Relaxed structures: Ni3AgCuAl3

In Ni3AgCuAl3, every Al atom was replaced by Ga or In. Each began in the structure of Ni3AgCuAl3, and the atoms and the lattice relaxed within its symmetry.

Ni3AgCuAl3 (Pmm2), relaxed in PBEsol (VASP):
{"group": "Pmm2", "cell": {"a": 2.735, "b": 7.139, "c": 5.2}, "sites": [["Ag", "1a", 0, 0, 0.5059], ["Al", "1b", 0, 0.5, 0.4493], ["Al", "2h", 0.5, 0.2571, 0.7778], ["Cu", "1a", 0, 0, 0.0179], ["Ni", "1b", 0, 0.5, 0.9698], ["Ni", "2h", 0.5, 0.2624, 0.2507]]}

Ni3AgCuAl3 (Pmm2), relaxed in TM (VASP):
{"group": "Pmm2", "cell": {"a": 2.715, "b": 7.155, "c": 5.198}, "sites": [["Ag", "1a", 0, 0, 0.505], ["Al", "1b", 0, 0.5, 0.4539], ["Al", "2h", 0.5, 0.2578, 0.7764], ["Cu", "1a", 0, 0, 0.0164], ["Ni", "1b", 0, 0.5, 0.9722], ["Ni", "2h", 0.5, 0.2629, 0.2499]]}

Ni3AgCuGa3 (Pmm2), relaxed in PBEsol (VASP):
{"group": "Pmm2", "cell": {"a": 2.722, "b": 7.332, "c": 5.146}, "sites": [["Ag", "1a", 0, 0, 0.508], ["Cu", "1a", 0, 0, 0.02], ["Ga", "1b", 0, 0.5, 0.4416], ["Ga", "2h", 0.5, 0.2582, 0.7793], ["Ni", "1b", 0, 0.5, 0.9668], ["Ni", "2h", 0.5, 0.2601, 0.2525]]}

Ni3AgCuIn3 (Pmm2), unstable to distortion according to a learned potential, relaxed in PBEsol (VASP):
{"group": "Pmm2", "cell": {"a": 3.258, "b": 5.859, "c": 6.457}, "sites": [["Ag", "1a", 0, 0, 0.4721], ["Cu", "1a", 0, 0, 0.0526], ["In", "1b", 0, 0.5, 0.4313], ["In", "2h", 0.5, 0.247, 0.796], ["Ni", "1b", 0, 0.5, 0.0166], ["Ni", "2h", 0.5, 0.2528, 0.2177]]}

Ni3AgCuIn3 (Pmm2), unstable to distortion according to a learned potential, relaxed in TM (VASP):
{"group": "Pmm2", "cell": {"a": 3.232, "b": 5.879, "c": 6.447}, "sites": [["Ag", "1a", 0, 0, 0.4731], ["Cu", "1a", 0, 0, 0.0478], ["In", "1b", 0, 0.5, 0.4348], ["In", "2h", 0.5, 0.2479, 0.7941], ["Ni", "1b", 0, 0.5, 0.0191], ["Ni", "2h", 0.5, 0.2504, 0.2185]]}

Ni3AgCuIn3 (Pmm2), held on the lattice of Ni3AgCuAl3, relaxed in r2SCAN (VASP):
{"group": "Pmm2", "cell": {"a": 2.739, "b": 7.153, "c": 5.214}, "sites": [["Ag", "1a", 0, 0, 0.4947], ["Cu", "1a", 0, 0, 0.0287], ["In", "1b", 0, 0.5, 0.4427], ["In", "2h", 0.5, 0.2475, 0.7787], ["Ni", "1b", 0, 0.5, 0.9801], ["Ni", "2h", 0.5, 0.2436, 0.2482]]}

Ni3AgCuIn3 (Pmm2), held on the lattice of Ni3AgCuAl3, relaxed in PBEsol (VASP):
{"group": "Pmm2", "cell": {"a": 2.735, "b": 7.139, "c": 5.2}, "sites": [["Ag", "1a", 0, 0, 0.4953], ["Cu", "1a", 0, 0, 0.029], ["In", "1b", 0, 0.5, 0.4427], ["In", "2h", 0.5, 0.2471, 0.7782], ["Ni", "1b", 0, 0.5, 0.9792], ["Ni", "2h", 0.5, 0.2435, 0.2487]]}

Ni3AgCuIn3 (Pmm2), held on the lattice of Ni3AgCuAl3, relaxed in TM (VASP):
{"group": "Pmm2", "cell": {"a": 2.715, "b": 7.158, "c": 5.198}, "sites": [["Ag", "1a", 0, 0, 0.4937], ["Cu", "1a", 0, 0, 0.0276], ["In", "1b", 0, 0.5, 0.4472], ["In", "2h", 0.5, 0.2469, 0.7771], ["Ni", "1b", 0, 0.5, 0.9825], ["Ni", "2h", 0.5, 0.2449, 0.2474]]}
